Relaxed structures: GeSi5

In GeSi5, a fraction x of the Ge atoms was replaced by Sn. Every composition used one cell of 12 atoms with 2 of these sites, and the atoms and the lattice relaxed.

GeSi5 (Imm2), relaxed in PBE (VASP):
{"group": "Imm2", "cell": {"a": 3.897, "b": 11.685, "c": 5.509}, "sites": [["Ge", "2a", 0, 0, 0.5001], ["Si", "2b", 0, 0.5, 0.2577], ["Si", "4d", 0, 0.1694, 0.2461], ["Si", "4d", 0, 0.3328, 0.5001]]}

GeSi5 (Imm2), relaxed in LDA (SIESTA):
{"group": "Imm2", "cell": {"a": 3.864, "b": 11.584, "c": 5.46}, "sites": [["Ge", "2b", 0, 0.5, 0.5], ["Si", "2a", 0, 0, 0.2569], ["Si", "4d", 0, 0.1671, 0.5001], ["Si", "4d", 0, 0.3309, 0.2464]]}

SnGeSi10 (Cm), relaxed in PBE (VASP):
{"group": "Cm", "cell": {"a": 6.838, "b": 11.837, "c": 6.838, "beta": 109.47}, "sites": [["Ge", "2a", 0.2508, 0, 0.7499], ["Si", "2a", 0.1247, 0.5, 0.853], ["Si", "2a", 0.1466, 0, 0.3767], ["Si", "4b", 0.1161, 0.3207, 0.3815], ["Si", "4b", 0.1233, 0.1688, 0.8786], ["Si", "4b", 0.2499, 0.3304, 0.7496], ["Si", "4b", 0.2499, 0.1664, 0.2502], ["Sn", "2a", 0.2496, 0.5, 0.2506]]}

SnGeSi10 (Cm), relaxed in LDA (SIESTA):
{"group": "Cm", "cell": {"a": 6.775, "b": 11.729, "c": 6.776, "beta": 109.43}, "sites": [["Ge", "2a", 0.2505, 0, 0.7501], ["Si", "2a", 0.1244, 0.5, 0.8537], ["Si", "2a", 0.1457, 0, 0.3771], ["Si", "4b", 0.1164, 0.3211, 0.3813], ["Si", "4b", 0.1235, 0.1684, 0.8784], ["Si", "4b", 0.25, 0.1662, 0.2498], ["Si", "4b", 0.2501, 0.3304, 0.7497], ["Sn", "2a", 0.2494, 0.5, 0.2507]]}

SnSi5 (Cm), relaxed in PBE (VASP):
{"group": "Cm", "cell": {"a": 6.935, "b": 11.98, "c": 3.991, "beta": 125.13}, "sites": [["Si", "2a", 0.2151, 0, 0.7151], ["Si", "4b", 0.0003, 0.1692, 0.5003], ["Si", "4b", 0.2669, 0.3215, 0.7669], ["Sn", "2a", 0.0006, 0.5, 0.5006]]}

SnSi5 (Cm), relaxed in LDA (SIESTA):
{"group": "Cm", "cell": {"a": 6.866, "b": 11.864, "c": 3.956, "beta": 125.18}, "sites": [["Si", "2a", 0.2168, 0, 0.7168], ["Si", "4b", 0.2662, 0.322, 0.7662], ["Si", "4b", 0.4999, 0.3309, 0.4998], ["Sn", "2a", 0.0011, 0.5, 0.501]]}
